Crystal record: MgGdPtIn3 (Pmma)

The starting structure is that of MgCeRhIn3 (Pmma), with Ce replaced by Gd, and Rh replaced by Pt.

Method
VASP relaxed the atoms and the lattice in PBE+U, with PBE PAW potentials (Mg, In_d, Gd, Pt), a 520 eV cutoff, Gaussian smearing of 0.1 eV, U = 6 eV on Gd f and 6×3×2 k-points along the computed cell's own vectors. The spins are collinear and spin–orbit coupling is left out, so no moment has an orbital part. An atom's moment is the part within a sphere round it, so the atoms' moments needn't add up to the cell's. In a test, a search of spin orders like the one below ended with antiparallel spins for three in four known antiferromagnets, and with parallel ones for seven in eight ferromagnets.

Computing times, on virtual CPUs of a shared server
Method | k-points | Work | Runs | Total CPU time
PBE+U (VASP) | 6×3×2 | 1 cell of 24 atoms, relaxed | 9 | 32 h
A total includes any relaxation, mostly from another method's geometry, and further runs for band edges, spin states, other properties or references, whose cells and meshes can differ.

The PBE+U formation energy is against the pure elements, each relaxed by the same method, and has no fitted corrections. In a test on known compounds, such values lay typically 0.05 eV per atom from measured enthalpies, and over 0.18 in one case of ten. It doesn't show whether the crystal is stable against other compounds.

Results
Net spin moment of the 24-atom cell: PBE+U gives 0.00 μB
Formation energy: PBE+U gives −0.532 eV/atom
Volume: PBE+U gives 22.78 Å³ per atom

In PBE+U the state given has antiparallel spins that cancel, and no gap or one of under 0.1 eV. Its spins started with sizes of 7 μB on Gd. The cell was doubled to hold this order. The crystal was first relaxed from a start with parallel spins, and two other patterns of signs were then tried at that geometry. The lower lay 8 meV per atom of Gd below the first state, so it was relaxed in its turn and is the one given. The first had parallel spins, with a net moment of 28.90 μB for this cell. So small a difference leaves the true order open. The relaxation kept the symmetry of the atoms and their starting spins. Any distortions of under 0.02 Å were then averaged out.

Structure
The crystal is orthorhombic (Pmma). Its 24-atom cell in POSCAR format:
MgGdPtIn3
1.0
0 -4.3312 0
-8.4388 0 0
0 0 -14.9558
Mg In Gd Pt
4 12 4 4
Direct
0 0 0
0 0.5 0
0 0 0.5
0 0.5 0.5
0.5 0.447 0.8449
0.5 0.553 0.6551
0.5 0.053 0.8449
0.5 0.947 0.6551
0.5 0.75 0.9686
0.5 0.25 0.5314
0.5 0.447 0.3449
0.5 0.553 0.1551
0.5 0.053 0.3449
0.5 0.947 0.1551
0.5 0.75 0.4686
0.5 0.25 0.0314
0 0.75 0.8009
0 0.25 0.6991
0 0.75 0.3009
0 0.25 0.1991
0 0.75 0.6037
0 0.25 0.8963
0 0.75 0.1037
0 0.25 0.3963

Spin moments in μB, in the same order of atoms:
PBE+U: 0.00 0.00 0.00 0.00 −0.01 −0.01 −0.01 −0.01 −0.01 −0.01 0.01 0.01 0.01 0.01 0.01 0.01 6.98 6.98 −6.98 −6.98 0.00 0.00 0.00 0.00